Si2Mo2CN (Cmmm)

This crystal was derived from Ti2Mo2CN (Cmmm; itself made from Ti2N by substitution) by replacing Ti by Si.

Method
PBEsol: plane-wave DFT (Quantum ESPRESSO), gave the structure
MACE-MPA-0: machine-learned potential, relaxed for itself

Computing times, on virtual CPUs of a shared server
Method | k-points | One run
PBEsol (Quantum ESPRESSO) | 8×8×13 | 94 s on 4 CPUs
rSCAN (VASP) | 8×8×13 | not given
MACE-MPA-0 | n/a | under 1 s on 1 CPU
One run is the wall time to compute the 6-atom cell from scratch, at fixed geometry with those k-points, plus any analysis of its bands, orbitals and charges, which differs between methods.

A machine-learned potential finds that this structure, once disturbed, distorts and gains at least 443 meV per atom. The density of states is a broadened average over interpolated bands, and can be 20% or more from the value at the Fermi level itself. The formation energy's elemental references include diamond-cubic C.

Properties
Property | PBEsol | MACE-MPA-0
Formation energy (eV/atom) | 0.340 | 0.275
Volume per atom (Å³) | 11.54 | 11.47
Density of states at E_F (states/eV per atom) | 0.55 | n/a

It has no band gap in PBEsol, and the states at the Fermi level are mainly Mo d.

Stability
At 0 K, MACE-MPA-0 finds it unstable, with imaginary vibration at the zone centre (down to 342i cm⁻¹). In PBEsol it is unstable against its elements.

Structure
{"space_group": "Cmmm (No. 65)", "abc_angstrom": [6.689, 7.038, 2.943], "angles": [90, 90, 90], "sites": [["C", "2a", 0, 0, 0], ["N", "2c", 0, 0.5, 0.5], ["Si", "4g", 0.2874, 0, 0], ["Mo", "4j", 0, 0.2144, 0.5]]}